Relaxed structures: CrCl3

In CrCl3, every Cr atom was replaced by Mn or Co. Each began in the structure of CrCl3, and the atoms and the lattice relaxed within its symmetry.

CrCl3 (P3212), spin-polarized, relaxed in rVV10 (doubtful: the cell's symmetry or starting geometry may have kept it from a lower structure):
{"group": "P3_212", "cell": {"a": 6.005, "c": 18.492}, "sites": [["Cl", "6c", 0.204, 0.4426, 0.7396], ["Cl", "6c", 0.2043, 0.0893, 0.5938], ["Cl", "6c", 0.5319, 0.0895, 0.9271], ["Cr", "3a", 0.2186, 0.1093, 0], ["Cr", "3a", 0.2241, 0.4481, "1/3"]]}

CoCl3 (P3212), relaxed in rVV10 (doubtful: the cells may differ in a second way, such as a distortion that only some of them made, so their differences needn't come from the stated change):
{"group": "P3_212", "cell": {"a": 5.794, "c": 17.109}, "sites": [["Cl", "6c", 0.0177, 0.3356, 0.5919], ["Cl", "6c", 0.0178, 0.3288, 0.2586], ["Cl", "6c", 0.0245, 0.3356, 0.9253], ["Co", "3a", 0.0046, 0.0023, 0], ["Co", "3a", 0.331, 0.6621, "1/3"]]}

CoCl3 (P3212), held on the lattice of CrCl3, relaxed in rVV10 (doubtful: the cell's symmetry or starting geometry may have kept it from a lower structure):
{"group": "P3_212", "cell": {"a": 6.005, "c": 18.492}, "sites": [["Cl", "6c", 0.1965, 0.0781, 0.5984], ["Cl", "6c", 0.1965, 0.4409, 0.735], ["Cl", "6c", 0.5191, 0.0784, 0.9317], ["Co", "3a", 0.2152, 0.1076, 0], ["Co", "3a", 0.2258, 0.4516, "1/3"]]}
